Relaxed structures: CuAl2O2S2

A uniaxial stress strained CuAl2O2S2 along [010]. Positive strain is tensile. Indices refer to the conventional cell of the ordered crystal (Imma). The atoms and the rest of the lattice relaxed, so that the only stress is the imposed one.

CuAl2O2S2 (Imma), +0.5% uniaxial strain along [010], relaxed in PBEsol (VASP):
{"group": "Imma", "cell": {"a": 5.944, "b": 7.205, "c": 8.454}, "sites": [["Al", "4b", 0, 0, 0.5], ["Al", "4d", 0.25, 0.25, 0.75], ["Cu", "4e", 0, 0.25, 0.2378], ["O", "8h", 0, 0.0795, 0.7132], ["S", "8i", 0.2419, 0.25, 0.0434]]}

CuAl2O2S2 (Imma), +1% uniaxial strain along [010], relaxed in PBEsol (VASP):
{"group": "Imma", "cell": {"a": 5.946, "b": 7.241, "c": 8.436}, "sites": [["Al", "4b", 0, 0, 0.5], ["Al", "4d", 0.25, 0.25, 0.75], ["Cu", "4e", 0, 0.25, 0.2383], ["O", "8h", 0, 0.0802, 0.7131], ["S", "8i", 0.2422, 0.25, 0.0439]]}

CuAl2O2S2 (Imma), +1.5% uniaxial strain along [010], relaxed in PBEsol (VASP):
{"group": "Imma", "cell": {"a": 5.948, "b": 7.277, "c": 8.42}, "sites": [["Al", "4b", 0, 0, 0.5], ["Al", "4d", 0.25, 0.25, 0.75], ["Cu", "4e", 0, 0.25, 0.2389], ["O", "8h", 0, 0.0809, 0.7131], ["S", "8i", 0.2425, 0.25, 0.0444]]}

CuAl2O2S2 (Imma), +1.5% uniaxial strain along [010], other dimensions held, relaxed in PBEsol (VASP):
{"group": "Imma", "cell": {"a": 5.94, "b": 7.277, "c": 8.474}, "sites": [["Al", "4b", 0, 0, 0.5], ["Al", "4d", 0.25, 0.25, 0.75], ["Cu", "4e", 0, 0.25, 0.238], ["O", "8h", 0, 0.0808, 0.7124], ["S", "8i", 0.2426, 0.25, 0.0441]]}
